Relaxed structures: Nb4CN3

Biaxial strain was applied to Nb4CN3 in the (0001) plane. Positive strain is tensile. The atoms and the rest of the lattice relaxed, so that the only stress is the imposed one.

Nb4CN3 (P3m1), unstable to distortion according to a learned potential, relaxed in PBE (VASP):
{"group": "P3m1", "cell": {"a": 3.218, "c": 11.963}, "sites": [["C", "1b", "1/3", "2/3", 0.1826], ["N", "1b", "1/3", "2/3", 0.6783], ["N", "1c", "2/3", "1/3", 0.4301], ["N", "1c", "2/3", "1/3", 0.9293], ["Nb", "1b", "1/3", "2/3", 0.0124], ["Nb", "1b", "1/3", "2/3", 0.5127], ["Nb", "1c", "2/3", "1/3", 0.2605], ["Nb", "1c", "2/3", "1/3", 0.7641]]}

Nb4CN3 (P3m1), unstable to distortion according to a learned potential, relaxed in r2SCAN (VASP):
{"group": "P3m1", "cell": {"a": 3.232, "c": 12.038}, "sites": [["C", "1b", "1/3", "2/3", 0.1829], ["N", "1b", "1/3", "2/3", 0.6781], ["N", "1c", "2/3", "1/3", 0.4298], ["N", "1c", "2/3", "1/3", 0.9294], ["Nb", "1b", "1/3", "2/3", 0.0129], ["Nb", "1b", "1/3", "2/3", 0.5126], ["Nb", "1c", "2/3", "1/3", 0.2601], ["Nb", "1c", "2/3", "1/3", 0.7642]]}

Nb4CN3 (P3m1), unstable to distortion according to a learned potential, relaxed in WC (SIESTA):
{"group": "P3m1", "cell": {"a": 3.192, "c": 11.957}, "sites": [["C", "1b", "1/3", "2/3", 0.1821], ["N", "1b", "1/3", "2/3", 0.6785], ["N", "1c", "2/3", "1/3", 0.4301], ["N", "1c", "2/3", "1/3", 0.9291], ["Nb", "1b", "1/3", "2/3", 0.0122], ["Nb", "1b", "1/3", "2/3", 0.513], ["Nb", "1c", "2/3", "1/3", 0.2612], ["Nb", "1c", "2/3", "1/3", 0.7639]]}

Nb4CN3 (P3m1), -0.75% biaxial strain in the (0001) plane, relaxed in PBE (VASP):
{"group": "P3m1", "cell": {"a": 3.194, "c": 12.036}, "sites": [["C", "1b", "1/3", "2/3", 0.1821], ["N", "1b", "1/3", "2/3", 0.6779], ["N", "1c", "2/3", "1/3", 0.4294], ["N", "1c", "2/3", "1/3", 0.9288], ["Nb", "1b", "1/3", "2/3", 0.0129], ["Nb", "1b", "1/3", "2/3", 0.5133], ["Nb", "1c", "2/3", "1/3", 0.261], ["Nb", "1c", "2/3", "1/3", 0.7646]]}

Nb4CN3 (P3m1), -0.75% biaxial strain in the (0001) plane, relaxed in r2SCAN (VASP):
{"group": "P3m1", "cell": {"a": 3.207, "c": 12.108}, "sites": [["C", "1b", "1/3", "2/3", 0.1824], ["N", "1b", "1/3", "2/3", 0.6776], ["N", "1c", "2/3", "1/3", 0.4293], ["N", "1c", "2/3", "1/3", 0.9289], ["Nb", "1b", "1/3", "2/3", 0.0134], ["Nb", "1b", "1/3", "2/3", 0.5131], ["Nb", "1c", "2/3", "1/3", 0.2606], ["Nb", "1c", "2/3", "1/3", 0.7648]]}

Nb4CN3 (P3m1), -1.5% biaxial strain in the (0001) plane, relaxed in PBE (VASP):
{"group": "P3m1", "cell": {"a": 3.17, "c": 12.102}, "sites": [["C", "1b", "1/3", "2/3", 0.1816], ["N", "1b", "1/3", "2/3", 0.6774], ["N", "1c", "2/3", "1/3", 0.4289], ["N", "1c", "2/3", "1/3", 0.9284], ["Nb", "1b", "1/3", "2/3", 0.0134], ["Nb", "1b", "1/3", "2/3", 0.5138], ["Nb", "1c", "2/3", "1/3", 0.2615], ["Nb", "1c", "2/3", "1/3", 0.7652]]}

Nb4CN3 (P3m1), -1.5% biaxial strain in the (0001) plane, relaxed in r2SCAN (VASP):
{"group": "P3m1", "cell": {"a": 3.183, "c": 12.176}, "sites": [["C", "1b", "1/3", "2/3", 0.1819], ["N", "1b", "1/3", "2/3", 0.6771], ["N", "1c", "2/3", "1/3", 0.4287], ["N", "1c", "2/3", "1/3", 0.9284], ["Nb", "1b", "1/3", "2/3", 0.0138], ["Nb", "1b", "1/3", "2/3", 0.5136], ["Nb", "1c", "2/3", "1/3", 0.2611], ["Nb", "1c", "2/3", "1/3", 0.7653]]}

Nb4CN3 (P3m1), -2.25% biaxial strain in the (0001) plane, relaxed in PBE (VASP):
{"group": "P3m1", "cell": {"a": 3.146, "c": 12.167}, "sites": [["C", "1b", "1/3", "2/3", 0.1812], ["N", "1b", "1/3", "2/3", 0.6769], ["N", "1c", "2/3", "1/3", 0.4284], ["N", "1c", "2/3", "1/3", 0.9279], ["Nb", "1b", "1/3", "2/3", 0.0138], ["Nb", "1b", "1/3", "2/3", 0.5143], ["Nb", "1c", "2/3", "1/3", 0.2619], ["Nb", "1c", "2/3", "1/3", 0.7657]]}

Nb4CN3 (P3m1), -2.25% biaxial strain in the (0001) plane, relaxed in r2SCAN (VASP):
{"group": "P3m1", "cell": {"a": 3.159, "c": 12.242}, "sites": [["C", "1b", "1/3", "2/3", 0.1815], ["N", "1b", "1/3", "2/3", 0.6766], ["N", "1c", "2/3", "1/3", 0.4282], ["N", "1c", "2/3", "1/3", 0.928], ["Nb", "1b", "1/3", "2/3", 0.0143], ["Nb", "1b", "1/3", "2/3", 0.5141], ["Nb", "1c", "2/3", "1/3", 0.2615], ["Nb", "1c", "2/3", "1/3", 0.7658]]}

Nb4CN3 (P3m1), -2.25% biaxial strain in the (0001) plane, relaxed in WC (SIESTA):
{"group": "P3m1", "cell": {"a": 3.121, "c": 12.16}, "sites": [["C", "1b", "1/3", "2/3", 0.1807], ["N", "1b", "1/3", "2/3", 0.677], ["N", "1c", "2/3", "1/3", 0.4283], ["N", "1c", "2/3", "1/3", 0.9277], ["Nb", "1b", "1/3", "2/3", 0.0136], ["Nb", "1b", "1/3", "2/3", 0.5145], ["Nb", "1c", "2/3", "1/3", 0.2625], ["Nb", "1c", "2/3", "1/3", 0.7655]]}

Nb4CN3 (P3m1), -2.25% biaxial strain in the (0001) plane, other dimensions held, relaxed in PBE (VASP):
{"group": "P3m1", "cell": {"a": 3.146, "c": 11.963}, "sites": [["C", "1b", "1/3", "2/3", 0.1816], ["N", "1b", "1/3", "2/3", 0.6776], ["N", "1c", "2/3", "1/3", 0.4288], ["N", "1c", "2/3", "1/3", 0.9286], ["Nb", "1b", "1/3", "2/3", 0.0134], ["Nb", "1b", "1/3", "2/3", 0.5136], ["Nb", "1c", "2/3", "1/3", 0.2614], ["Nb", "1c", "2/3", "1/3", 0.765]]}

Nb4CN3 (P3m1), -2.25% biaxial strain in the (0001) plane, other dimensions held, relaxed in r2SCAN (VASP):
{"group": "P3m1", "cell": {"a": 3.159, "c": 12.037}, "sites": [["C", "1b", "1/3", "2/3", 0.1819], ["N", "1b", "1/3", "2/3", 0.6773], ["N", "1c", "2/3", "1/3", 0.4286], ["N", "1c", "2/3", "1/3", 0.9287], ["Nb", "1b", "1/3", "2/3", 0.0139], ["Nb", "1b", "1/3", "2/3", 0.5135], ["Nb", "1c", "2/3", "1/3", 0.261], ["Nb", "1c", "2/3", "1/3", 0.7651]]}
